AgRuRh2Co2 (Pm)

This crystal was derived from RuIrCo (Pmm2; itself made from Ir by substitution) by replacing Ir by Rh, then making a 2 + 2 superlattice of Ru and Ag (010) planes (on the ordered crystal's own axes).

Method
VASP relaxed the cell in PBEsol, with PBE PAW potentials (Co, Ru_pv, Rh_pv, Ag), a 450 eV cutoff, Gaussian smearing of 0.1 eV. That geometry also served for r2SCAN (VASP). A copy was also relaxed with the machine-learned potential PET-OMat-S.

Computing times, on virtual CPUs of a shared Intel Xeon server
Method | k-points | One run
PBEsol (VASP) | 12×5×4 | 4.9 min on 16 CPUs
r2SCAN (VASP) | 12×5×4 | 15 min on 16 CPUs
TM (VASP) | 12×5×4 | 11 min on 16 CPUs
PET-OMat-S | n/a | under 1 s on 1 CPU
One run is the wall time to compute the 12-atom cell from scratch, at fixed geometry with those k-points, plus any analysis of its bands, orbitals and charges, which differs between methods.

The spins were started parallel, and another order may lie lower.

Structure
data_AgRuRh2Co2
_symmetry_space_group_name_H-M 'Pm'
_symmetry_Int_Tables_number 6
_cell_length_a 7.35
_cell_length_b 2.661
_cell_length_c 8.034
_cell_angle_alpha 90
_cell_angle_beta 90.5
_cell_angle_gamma 90
loop_
_atom_site_label
_atom_site_fract_x
_atom_site_fract_y
_atom_site_fract_z
Co1 0.2569 0.5 0.8164
Co2 0.743 0.5 0.8184
Co3 0.2471 0.5 0.5114
Co4 0.7514 0.5 0.5042
Ag1 0.9928 0 0.993
Ru1 0.5208 0 0.9844
Ag2 0.2549 0.5 0.1664
Ru2 0.7327 0.5 0.1786
Rh1 0.0021 0 0.6635
Rh2 0.5002 0 0.6681
Rh3 0.99 0 0.3459
Rh4 0.5082 0 0.3496

Properties
Formation energy (eV/atom): PBEsol gives 0.222, PET-OMat-S gives 0.212
Spin moment per atom (μB): PBEsol gives 0.66, r2SCAN gives 0.94
Volume per atom (Å³): PBEsol gives 13.09, PET-OMat-S gives 13.75
Bulk modulus (GPa): PET-OMat-S gives 157

It has no band gap in PBEsol, and the states at the Fermi level are mainly Co d and Rh d.

Stability
At 0 K, PET-OMat-S finds no imaginary vibration in a supercell of 48 atoms. In PBEsol it is unstable against its elements.